Relaxed structures: Ni3Cu3Sn2

A uniaxial stress strained Ni3Cu3Sn2 along [100]. Positive strain is tensile. Indices refer to the conventional cell of the ordered crystal (Pm). The atoms and the rest of the lattice relaxed, so that the only stress is the imposed one.

Ni3Cu3Sn2 (Pm), -2% uniaxial strain along [100], relaxed in r2SCAN:
{"group": "Pm", "cell": {"a": 4.508, "b": 4.306, "c": 5.402, "beta": 90.54}, "sites": [["Cu", "1a", 0.832, 0, 0.7462], ["Cu", "1b", 0.1678, 0.5, 0.7472], ["Cu", "1b", 0.6948, 0.5, 0.9912], ["Ni", "1a", 0.3182, 0, 0.5115], ["Ni", "1a", 0.8302, 0, 0.2531], ["Ni", "1b", 0.1667, 0.5, 0.2499], ["Sn", "1a", 0.3235, 0, 0.0174], ["Sn", "1b", 0.6667, 0.5, 0.4835]]}

Ni3Cu3Sn2 (Pm), -2% uniaxial strain along [100], relaxed in PBEsol:
{"group": "Pm", "cell": {"a": 4.502, "b": 4.285, "c": 5.372, "beta": 90.51}, "sites": [["Cu", "1a", 0.8332, 0, 0.7464], ["Cu", "1b", 0.1665, 0.5, 0.7475], ["Cu", "1b", 0.6944, 0.5, 0.9915], ["Ni", "1a", 0.3181, 0, 0.5111], ["Ni", "1a", 0.8316, 0, 0.2524], ["Ni", "1b", 0.1654, 0.5, 0.2502], ["Sn", "1a", 0.3255, 0, 0.0167], ["Sn", "1b", 0.6652, 0.5, 0.4842]]}

Ni3Cu3Sn2 (Pm), -1% uniaxial strain along [100], relaxed in r2SCAN:
{"group": "Pm", "cell": {"a": 4.554, "b": 4.296, "c": 5.374, "beta": 90.61}, "sites": [["Cu", "1a", 0.8346, 0, 0.7462], ["Cu", "1b", 0.1653, 0.5, 0.7469], ["Cu", "1b", 0.6948, 0.5, 0.9905], ["Ni", "1a", 0.3196, 0, 0.5122], ["Ni", "1a", 0.8322, 0, 0.2522], ["Ni", "1b", 0.164, 0.5, 0.251], ["Sn", "1a", 0.3255, 0, 0.0179], ["Sn", "1b", 0.664, 0.5, 0.4832]]}

Ni3Cu3Sn2 (Pm), -1% uniaxial strain along [100], relaxed in PBEsol:
{"group": "Pm", "cell": {"a": 4.548, "b": 4.274, "c": 5.345, "beta": 90.59}, "sites": [["Cu", "1a", 0.8357, 0, 0.7463], ["Cu", "1b", 0.1642, 0.5, 0.7472], ["Cu", "1b", 0.6946, 0.5, 0.9908], ["Ni", "1a", 0.3192, 0, 0.5117], ["Ni", "1a", 0.8334, 0, 0.2515], ["Ni", "1b", 0.1629, 0.5, 0.2514], ["Sn", "1a", 0.3273, 0, 0.0172], ["Sn", "1b", 0.6627, 0.5, 0.4839]]}

Ni3Cu3Sn2 (Pm), +1% uniaxial strain along [100], relaxed in r2SCAN:
{"group": "Pm", "cell": {"a": 4.646, "b": 4.271, "c": 5.326, "beta": 90.77}, "sites": [["Cu", "1a", 0.8395, 0, 0.7459], ["Cu", "1b", 0.1607, 0.5, 0.7464], ["Cu", "1b", 0.696, 0.5, 0.9891], ["Ni", "1a", 0.3217, 0, 0.5134], ["Ni", "1a", 0.8354, 0, 0.2505], ["Ni", "1b", 0.1591, 0.5, 0.2533], ["Sn", "1a", 0.3288, 0, 0.0189], ["Sn", "1b", 0.6589, 0.5, 0.4825]]}

Ni3Cu3Sn2 (Pm), +1% uniaxial strain along [100], relaxed in PBEsol:
{"group": "Pm", "cell": {"a": 4.64, "b": 4.248, "c": 5.3, "beta": 90.73}, "sites": [["Cu", "1a", 0.8402, 0, 0.746], ["Cu", "1b", 0.1599, 0.5, 0.7468], ["Cu", "1b", 0.6963, 0.5, 0.9897], ["Ni", "1a", 0.3205, 0, 0.5127], ["Ni", "1a", 0.8364, 0, 0.2498], ["Ni", "1b", 0.1584, 0.5, 0.2537], ["Sn", "1a", 0.3307, 0, 0.0179], ["Sn", "1b", 0.6576, 0.5, 0.4834]]}

Ni3Cu3Sn2 (Pm), +2% uniaxial strain along [100], relaxed in r2SCAN:
{"group": "Pm", "cell": {"a": 4.692, "b": 4.257, "c": 5.306, "beta": 90.84}, "sites": [["Cu", "1a", 0.8417, 0, 0.7456], ["Cu", "1b", 0.1586, 0.5, 0.7463], ["Cu", "1b", 0.6973, 0.5, 0.9886], ["Ni", "1a", 0.3221, 0, 0.5139], ["Ni", "1a", 0.8369, 0, 0.2496], ["Ni", "1b", 0.1567, 0.5, 0.2545], ["Sn", "1a", 0.3304, 0, 0.0193], ["Sn", "1b", 0.6563, 0.5, 0.4822]]}

Ni3Cu3Sn2 (Pm), +2% uniaxial strain along [100], relaxed in PBEsol:
{"group": "Pm", "cell": {"a": 4.686, "b": 4.233, "c": 5.281, "beta": 90.75}, "sites": [["Cu", "1a", 0.8423, 0, 0.7457], ["Cu", "1b", 0.1579, 0.5, 0.7467], ["Cu", "1b", 0.698, 0.5, 0.9892], ["Ni", "1a", 0.3203, 0, 0.5131], ["Ni", "1a", 0.8377, 0, 0.2488], ["Ni", "1b", 0.1563, 0.5, 0.255], ["Sn", "1a", 0.3323, 0, 0.0183], ["Sn", "1b", 0.6551, 0.5, 0.4832]]}

Ni3Cu3Sn2 (Pm), +2% uniaxial strain along [100], other dimensions held, relaxed in r2SCAN:
{"group": "Pm", "cell": {"a": 4.692, "b": 4.284, "c": 5.349, "beta": 90.71}, "sites": [["Cu", "1a", 0.8408, 0, 0.7454], ["Cu", "1b", 0.1594, 0.5, 0.7461], ["Cu", "1b", 0.6977, 0.5, 0.9891], ["Ni", "1a", 0.322, 0, 0.5136], ["Ni", "1a", 0.8356, 0, 0.2499], ["Ni", "1b", 0.1579, 0.5, 0.2543], ["Sn", "1a", 0.329, 0, 0.0194], ["Sn", "1b", 0.6575, 0.5, 0.4822]]}

Ni3Cu3Sn2 (Pm), +2% uniaxial strain along [100], other dimensions held, relaxed in PBEsol:
{"group": "Pm", "cell": {"a": 4.686, "b": 4.261, "c": 5.321, "beta": 90.68}, "sites": [["Cu", "1a", 0.8415, 0, 0.7455], ["Cu", "1b", 0.1587, 0.5, 0.7465], ["Cu", "1b", 0.6982, 0.5, 0.9896], ["Ni", "1a", 0.3204, 0, 0.5129], ["Ni", "1a", 0.8368, 0, 0.2493], ["Ni", "1b", 0.1572, 0.5, 0.2547], ["Sn", "1a", 0.331, 0, 0.0185], ["Sn", "1b", 0.6562, 0.5, 0.4831]]}
